Relaxed structures: Sc5Si3

In Sc5Si3, one Sc atom in 30 (15-fold site) was replaced by Y, Lu or W. All runs used one cell of 48 atoms, in which the atoms and the lattice relaxed.

Y substituting for Sc (15-fold site) in Sc5Si3 (P63/mcm), 1 in 30, relaxed in r2SCAN:
48
Lattice="3.9497 6.8584 5.848 -7.8997 0 5.8482 3.9497 -6.8584 5.848" pbc="T T T"
Si 2.39 -4.155 4.382
Sc 0.953 -1.674 4.417
Si -4.786 0 4.364
Sc -1.9 0 4.373
Sc 0.953 1.674 4.417
Si 2.39 4.155 4.382
Sc 3.948 -2.277 5.847
Sc 3.948 2.277 5.847
Sc 0 -4.572 5.85
Sc 0 4.572 5.85
Sc 2.971 -5.162 7.312
Si -2.392 -4.158 7.309
Si 1.554 -2.696 7.312
Sc -0.952 -1.66 7.311
Y -6.034 0 7.308
Si -3.082 0 7.306
Sc 1.913 0 7.314
Si 4.781 0 7.312
Sc -0.952 1.66 7.311
Si 1.554 2.696 7.312
Si -2.392 4.158 7.309
Sc 2.971 5.162 7.312
Sc 0.002 -4.57 8.769
Sc -3.94 -2.296 8.774
Sc 3.944 -2.267 8.778
Sc -3.94 2.296 8.774
Sc 3.944 2.267 8.778
Sc 0.002 4.57 8.769
Sc -2.992 -5.185 10.198
Si 2.39 -4.15 10.233
Si -1.556 -2.698 10.235
Sc 0.956 -1.658 10.236
Sc -1.912 0 10.223
Si 3.117 0 10.247
Sc 0.956 1.658 10.236
Si -1.556 2.698 10.235
Si 2.39 4.15 10.233
Sc -2.992 5.185 10.198
Si -4.792 0 10.251
Sc 6.003 0 10.259
Sc 0.006 -4.558 11.69
Sc 0.006 4.558 11.69
Si -2.395 -4.077 13.162
Sc -0.951 -1.641 13.157
Sc 1.919 0 13.154
Si 4.791 0 13.153
Sc -0.951 1.641 13.157
Si -2.395 4.077 13.162

Y substituting for Sc (15-fold site) in Sc5Si3 (P63/mcm), 1 in 30, relaxed in PBEsol:
48
Lattice="3.918 6.804 5.7653 -7.8362 0 5.7654 3.918 -6.804 5.7653" pbc="T T T"
Si 2.366 -4.114 4.315
Si -4.737 0 4.301
Sc -1.884 0 4.313
Si 2.366 4.114 4.315
Sc 0.945 -1.659 4.353
Sc 0.945 1.659 4.353
Sc 0.003 -4.534 5.767
Sc 3.914 -2.263 5.764
Sc 3.914 2.263 5.764
Sc 0.003 4.534 5.767
Sc 2.951 -5.124 7.209
Si -2.368 -4.116 7.203
Si 1.546 -2.682 7.211
Sc -0.944 -1.646 7.208
Y -5.991 0 7.204
Si -3.068 0 7.201
Sc 1.896 0 7.211
Si 4.733 0 7.205
Sc -0.944 1.646 7.208
Si 1.546 2.682 7.211
Si -2.368 4.116 7.203
Sc 2.951 5.124 7.209
Sc 0.001 -4.533 8.646
Sc -3.907 -2.275 8.649
Sc -3.907 2.275 8.649
Sc 0.001 4.533 8.646
Sc 3.91 -2.247 8.654
Sc 3.91 2.247 8.654
Sc -2.969 -5.146 10.054
Si 2.366 -4.109 10.089
Si -1.548 -2.685 10.093
Sc 0.948 -1.643 10.092
Si -4.743 0 10.108
Sc -1.895 0 10.08
Si 3.103 0 10.105
Sc 5.956 0 10.111
Sc 0.948 1.643 10.092
Si -1.548 2.685 10.093
Si 2.366 4.109 10.089
Sc -2.969 5.146 10.054
Sc 0.004 -4.524 11.526
Sc 0.004 4.524 11.526
Si -2.369 -4.037 12.979
Sc -0.942 -1.626 12.97
Sc 1.902 0 12.967
Si 4.742 0 12.967
Sc -0.942 1.626 12.97
Si -2.369 4.037 12.979

Y substituting for Sc (15-fold site) in Sc5Si3 (P63/mcm), 1 in 30, relaxed in HSE06:
48
Lattice="3.9409 6.8414 5.839 -7.8822 0 5.8392 3.9409 -6.8414 5.839" pbc="T T T"
Si 2.381 -4.14 4.378
Sc 0.947 -1.662 4.409
Si -4.77 0 4.36
Sc -1.89 0 4.368
Sc 0.947 1.662 4.409
Si 2.381 4.14 4.378
Sc -0.001 -4.562 5.841
Sc 3.941 -2.271 5.838
Sc 3.941 2.271 5.838
Sc -0.001 4.562 5.841
Sc 2.968 -5.158 7.3
Si -2.384 -4.143 7.298
Si 1.554 -2.695 7.299
Sc -0.945 -1.648 7.3
Y -6.02 0 7.297
Si -3.08 0 7.295
Sc 1.902 0 7.303
Si 4.765 0 7.303
Sc -0.945 1.648 7.3
Si 1.554 2.695 7.299
Si -2.384 4.143 7.298
Sc 2.968 5.158 7.3
Sc 0.002 -4.56 8.756
Sc -3.932 -2.29 8.76
Sc 3.936 -2.265 8.764
Sc -3.932 2.29 8.76
Sc 3.936 2.265 8.764
Sc 0.002 4.56 8.756
Sc -2.99 -5.18 10.186
Si 2.382 -4.135 10.218
Si -1.555 -2.696 10.219
Sc 0.951 -1.647 10.22
Si -4.776 0 10.234
Sc -1.9 0 10.207
Si 3.116 0 10.228
Sc 5.995 0 10.241
Sc 0.951 1.647 10.22
Si -1.555 2.696 10.219
Si 2.382 4.135 10.218
Sc -2.99 5.18 10.186
Sc 0.006 -4.547 11.673
Sc 0.006 4.547 11.673
Si -2.388 -4.068 13.14
Sc -0.946 -1.632 13.137
Sc 1.906 0 13.134
Si 4.772 0 13.132
Sc -0.946 1.632 13.137
Si -2.388 4.068 13.14

Lu substituting for Sc (15-fold site) in Sc5Si3 (P63/mcm), 1 in 30, relaxed in r2SCAN:
48
Lattice="3.9466 6.8455 5.8403 -7.8933 0 5.8403 3.9466 -6.8455 5.8403" pbc="T T T"
Si 2.389 -4.147 4.381
Sc 0.954 -1.663 4.394
Si -4.782 0 4.374
Sc -1.904 0 4.373
Sc 0.954 1.663 4.394
Si 2.389 4.147 4.381
Sc 0 -4.564 5.842
Sc 3.945 -2.274 5.839
Sc 3.945 2.274 5.839
Sc 0 4.564 5.842
Sc 2.981 -5.172 7.301
Si -2.39 -4.149 7.3
Si 1.554 -2.695 7.301
Sc -0.953 -1.656 7.301
Lu -6.01 0 7.299
Si -3.096 0 7.299
Sc 1.911 0 7.302
Si 4.779 0 7.303
Sc -0.953 1.656 7.301
Si 1.554 2.695 7.301
Si -2.39 4.149 7.3
Sc 2.981 5.172 7.301
Sc 0.001 -4.563 8.759
Sc -3.941 -2.29 8.761
Sc 3.944 -2.272 8.763
Sc -3.941 2.29 8.761
Sc 3.944 2.272 8.763
Sc 0.001 4.563 8.759
Sc -2.991 -5.183 10.206
Si 2.389 -4.144 10.219
Si -1.555 -2.696 10.221
Sc 0.955 -1.655 10.221
Si -4.785 0 10.223
Sc -1.91 0 10.214
Si 3.114 0 10.227
Sc 5.991 0 10.233
Sc 0.955 1.655 10.221
Si -1.555 2.696 10.221
Si 2.389 4.144 10.219
Sc -2.991 5.183 10.206
Sc 0.005 -4.555 11.677
Sc 0.005 4.555 11.677
Si -2.392 -4.102 13.141
Sc -0.952 -1.646 13.14
Sc 1.914 0 13.14
Si 4.783 0 13.138
Sc -0.952 1.646 13.14
Si -2.392 4.102 13.141

Lu substituting for Sc (15-fold site) in Sc5Si3 (P63/mcm), 1 in 30, relaxed in PBEsol:
48
Lattice="3.9153 6.7916 5.7587 -7.8306 0 5.7587 3.9153 -6.7916 5.7587" pbc="T T T"
Si 2.365 -4.106 4.317
Sc 0.945 -1.648 4.332
Si -4.734 0 4.31
Sc -1.887 0 4.313
Sc 0.945 1.648 4.332
Si 2.365 4.106 4.317
Sc 0.001 -4.527 5.76
Sc 3.913 -2.258 5.758
Sc 3.913 2.258 5.758
Sc 0.001 4.527 5.76
Sc 2.959 -5.133 7.199
Si -2.366 -4.107 7.197
Si 1.547 -2.682 7.2
Sc -0.944 -1.642 7.199
Lu -5.968 0 7.197
Si -3.081 0 7.196
Sc 1.893 0 7.2
Si 4.731 0 7.2
Sc -0.944 1.642 7.199
Si 1.547 2.682 7.2
Si -2.366 4.107 7.197
Sc 2.959 5.133 7.199
Sc 0 -4.527 8.637
Sc -3.909 -2.27 8.638
Sc 3.912 -2.253 8.641
Sc -3.909 2.27 8.638
Sc 3.912 2.253 8.641
Sc 0 4.527 8.637
Sc -2.968 -5.144 10.062
Si 2.366 -4.103 10.076
Si -1.548 -2.683 10.079
Sc 0.947 -1.64 10.079
Si -4.737 0 10.082
Sc -1.893 0 10.072
Si 3.099 0 10.086
Sc 5.946 0 10.089
Sc 0.947 1.64 10.079
Si -1.548 2.683 10.079
Si 2.366 4.103 10.076
Sc -2.968 5.144 10.062
Sc 0.004 -4.52 11.514
Sc 0.004 4.52 11.514
Si -2.367 -4.06 12.959
Sc -0.943 -1.631 12.956
Sc 1.897 0 12.956
Si 4.735 0 12.955
Sc -0.943 1.631 12.956
Si -2.367 4.06 12.959

Lu substituting for Sc (15-fold site) in Sc5Si3 (P63/mcm), 1 in 30, relaxed in HSE06:
48
Lattice="3.9384 6.8316 5.8333 -7.8769 0 5.8334 3.9384 -6.8316 5.8333" pbc="T T T"
Si 2.381 -4.134 4.376
Sc 0.948 -1.654 4.392
Si -4.767 0 4.363
Sc -1.893 0 4.368
Sc 0.948 1.654 4.392
Si 2.381 4.134 4.376
Sc -0.001 -4.555 5.835
Sc 3.938 -2.27 5.833
Sc 3.938 2.27 5.833
Sc -0.001 4.555 5.835
Sc 2.975 -5.165 7.293
Si -2.383 -4.135 7.291
Si 1.554 -2.694 7.292
Sc -0.946 -1.647 7.292
Lu -6.006 0 7.291
Si -3.09 0 7.29
Sc 1.9 0 7.294
Si 4.764 0 7.294
Sc -0.946 1.647 7.292
Si 1.554 2.694 7.292
Si -2.383 4.135 7.291
Sc 2.975 5.165 7.293
Sc 0.001 -4.553 8.748
Sc 0.001 4.553 8.748
Sc -3.933 -2.285 8.751
Sc 3.936 -2.267 8.753
Sc -3.933 2.285 8.751
Sc 3.936 2.267 8.753
Sc -2.989 -5.177 10.19
Si 2.382 -4.131 10.208
Si -1.554 -2.694 10.209
Sc 0.95 -1.645 10.209
Si -4.77 0 10.217
Sc -1.899 0 10.201
Si 3.113 0 10.215
Sc 5.986 0 10.222
Sc 0.95 1.645 10.209
Si -1.554 2.694 10.209
Si 2.382 4.131 10.208
Sc -2.989 5.177 10.19
Sc 0.005 -4.545 11.663
Sc 0.005 4.545 11.663
Si -2.385 -4.084 13.126
Sc -0.946 -1.636 13.124
Sc 1.903 0 13.124
Si 4.768 0 13.122
Sc -0.946 1.636 13.124
Si -2.385 4.084 13.126

W substituting for Sc (15-fold site) in Sc5Si3 (P63/mcm), 1 in 30, relaxed in r2SCAN:
48
Lattice="3.9365 6.7989 5.779 -7.8723 0 5.7785 3.9365 -6.7989 5.779" pbc="T T T"
Si 2.394 -4.135 4.324
Sc 0.97 -1.649 4.251
Sc 0.97 1.649 4.251
Si 2.394 4.135 4.324
Sc -1.957 0 4.392
Si -4.778 0 4.578
Sc -0.004 -4.513 5.778
Sc 3.908 -2.254 5.759
Sc 3.908 2.254 5.759
Sc -0.004 4.513 5.778
Sc 3.011 -5.168 7.226
Si -2.369 -4.137 7.242
Si 1.545 -2.688 7.24
Sc -0.973 -1.65 7.223
W -5.815 0 7.219
Si -3.183 0 7.221
Sc 1.89 0 7.212
Si 4.774 0 7.202
Sc -0.973 1.65 7.223
Si 1.545 2.688 7.24
Si -2.369 4.137 7.242
Sc 3.011 5.168 7.226
Sc -0.011 -4.584 8.695
Sc -3.942 -2.283 8.65
Sc 3.941 -2.283 8.652
Sc -3.942 2.283 8.65
Sc 3.941 2.283 8.652
Sc -0.011 4.584 8.695
Si -4.776 0 9.918
Si 2.399 -4.132 10.1
Si -1.555 -2.691 10.118
Sc 0.953 -1.651 10.1
Sc -1.914 0 10.107
Si 3.094 0 10.107
Sc 5.911 0 10.069
Sc 0.953 1.651 10.1
Si -1.555 2.691 10.118
Si 2.399 4.132 10.1
Sc -2.97 -5.158 10.197
Sc -2.97 5.158 10.197
Sc 0.016 -4.499 11.585
Sc 0.016 4.499 11.585
Si -2.381 -4.238 12.996
Sc -0.957 -1.668 13.003
Sc 1.899 0 12.999
Si 4.794 0 12.99
Sc -0.957 1.668 13.003
Si -2.381 4.238 12.996

W substituting for Sc (15-fold site) in Sc5Si3 (P63/mcm), 1 in 30, relaxed in PBEsol:
48
Lattice="3.9075 6.7466 5.7013 -7.8121 0 5.6993 3.9075 -6.7466 5.7013" pbc="T T T"
Sc 0.959 -1.634 4.197
Sc 0.959 1.634 4.197
Si 2.371 -4.093 4.274
Sc -1.931 0 4.326
Si 2.371 4.093 4.274
Si -4.732 0 4.539
Sc -0.008 -4.464 5.7
Sc 3.874 -2.227 5.683
Sc 3.874 2.227 5.683
Sc -0.008 4.464 5.7
Sc 2.992 -5.135 7.126
Sc -0.962 -1.632 7.129
W -5.791 0 7.123
Si -3.174 0 7.12
Sc 1.872 0 7.11
Si 4.733 0 7.108
Sc -0.962 1.632 7.129
Sc 2.992 5.135 7.126
Si -2.345 -4.098 7.155
Si 1.539 -2.679 7.157
Si 1.539 2.679 7.157
Si -2.345 4.098 7.155
Sc -3.912 -2.274 8.536
Sc 3.921 -2.257 8.536
Sc -3.912 2.274 8.536
Sc 3.921 2.257 8.536
Sc -0.015 -4.573 8.578
Sc -0.015 4.573 8.578
Si -4.734 0 9.779
Si 2.375 -4.089 9.945
Sc 5.878 0 9.944
Si 2.375 4.089 9.945
Si -1.548 -2.682 9.976
Sc 0.944 -1.633 9.96
Sc -1.898 0 9.97
Si 3.085 0 9.982
Sc 0.944 1.633 9.96
Si -1.548 2.682 9.976
Sc -2.949 -5.123 10.054
Sc -2.949 5.123 10.054
Sc 0.032 -4.446 11.425
Sc 0.032 4.446 11.425
Si -2.355 -4.194 12.812
Sc -0.945 -1.652 12.827
Sc 1.883 0 12.823
Si 4.749 0 12.786
Sc -0.945 1.652 12.827
Si -2.355 4.194 12.812

W substituting for Sc (15-fold site) in Sc5Si3 (P63/mcm), 1 in 30, relaxed in HSE06:
48
Lattice="3.9263 6.7861 5.7738 -7.8516 0 5.7732 3.9263 -6.7861 5.7738" pbc="T T T"
Sc 0.966 -1.643 4.246
Sc 0.966 1.643 4.246
Si 2.385 -4.125 4.32
Si 2.385 4.125 4.32
Sc -1.952 0 4.39
Si -4.765 0 4.557
Sc 0.004 -4.517 5.773
Sc -3.92 -2.278 5.803
Sc 3.897 -2.245 5.751
Sc 3.897 2.245 5.751
Sc -3.92 2.278 5.803
Sc 0.004 4.517 5.773
Sc 3.013 -5.159 7.223
Si -2.36 -4.125 7.223
Si 1.544 -2.687 7.228
Sc -0.965 -1.645 7.214
W -5.801 0 7.21
Si -3.17 0 7.227
Sc 1.876 0 7.211
Si 4.755 0 7.196
Sc -0.965 1.645 7.214
Si 1.544 2.687 7.228
Si -2.36 4.125 7.223
Sc 3.013 5.159 7.223
Sc -3.934 -2.283 8.641
Sc 3.929 -2.283 8.645
Sc -3.934 2.283 8.641
Sc 3.929 2.283 8.645
Sc -0.009 -4.56 8.69
Sc -0.009 4.56 8.69
Si -4.759 0 9.894
Si 2.391 -4.12 10.103
Si -1.553 -2.689 10.114
Sc 0.946 -1.644 10.097
Sc -1.905 0 10.091
Si 3.091 0 10.091
Sc 5.905 0 10.054
Sc 0.946 1.644 10.097
Si -1.553 2.689 10.114
Si 2.391 4.12 10.103
Sc -2.967 -5.15 10.189
Sc -2.967 5.15 10.189
Si -2.376 -4.215 12.987
Sc -0.952 -1.659 12.986
Sc 1.887 0 12.993
Si 4.783 0 12.998
Sc -0.952 1.659 12.986
Si -2.376 4.215 12.987
